Computed properties of Fe2Al3 (P-3m1)

This crystal was derived from Fe2Ga3 (P-3m1) by replacing Ga by Al.

Method
We optimised the atoms and lattice with plane-wave PBEsol in VASP, keeping the symmetry. We then ran the hybrid HSE06 (our DFT code) on the result.

Computing times, on virtual CPUs of a shared AMD EPYC server
Method | k-points | One run
PBEsol (VASP) | 10×10×7 | not given
r2SCAN (our DFT code) | 10×10×7 | 22 s on 1 CPU
TASK (VASP) | 10×10×7 | not given
HSE06 (our DFT code) | 8×8×6 | 48 s on 4 CPUs
PBEsol+DMFT (w2dynamics) | 12×12×10 | not given
One run is the wall time to compute the 5-atom cell from scratch, at fixed geometry with those k-points, plus any analysis of its bands, orbitals and charges, which differs between methods. DMFT's k-points and times are for primitive cells, which can have fewer atoms, and one run covers its bands and all the iterations of its loop.

The anisotropy is the energy with the spins across an axis, as a mean over such directions, less that with them along it. Here that axis is the crystal's main axis of symmetry. It is the spin-orbit part alone, with no dipolar or shape energy, for a perfectly ordered crystal at 0 K, from the magnetic force theorem on a finer k-mesh than the one listed (in the first method, 18×18×13). In tests on 17 metals, PBEsol gave the measured sign for 16, but came within a factor of two for only 10. HSE06 tends to make a metal's bands too wide and its moments too large, so a GGA is often nearer to measurement. Bulk Fe2Al3 was computed with parallel spins. At its relaxed geometry under PBEsol, the lower of two antiparallel starts ends about 25 meV per magnetic atom lower, so the moment, gap and stability given are not the ground state's.

Structure
data_Fe2Al3
_symmetry_space_group_name_H-M 'P-3m1'
_symmetry_Int_Tables_number 164
_cell_length_a 4.081
_cell_length_b 4.081
_cell_length_c 4.882
_cell_angle_alpha 90
_cell_angle_beta 90
_cell_angle_gamma 120
loop_
_atom_site_label
_atom_site_fract_x
_atom_site_fract_y
_atom_site_fract_z
Fe1 0.3333 0.6667 0.1182
Al1 0 0 0
Al2 0.6667 0.3333 0.3684

Properties
Property | PBEsol | HSE06
Formation energy (eV/atom) | −0.237 | n/a
Spin moment per atom (μB) | 0.65 | 0.92
Volume per atom (Å³) | 14.08 | n/a
Magnetocrystalline anisotropy (positive for an easy axis), in meV/atom | 0.094 | n/a

It has no band gap in PBEsol, and the states at the Fermi level are mainly Fe d. It has none in HSE06 either. LDA in our DFT code disagrees on the spin moment per atom, giving 0.41 μB. Dynamical mean-field theory (PBEsol+DMFT in w2dynamics; U = 6.6 eV and J = 0.82 eV on Fe d) describes the paramagnet at 600 K. Such results depend on U and J. The paramagnet is a Fermi liquid. It has a mass enhancement of 2.0 and unscreened d moments of up to 0.8 μB.

Stability
At 0 K, PBEsol finds no imaginary vibration at the zone centre.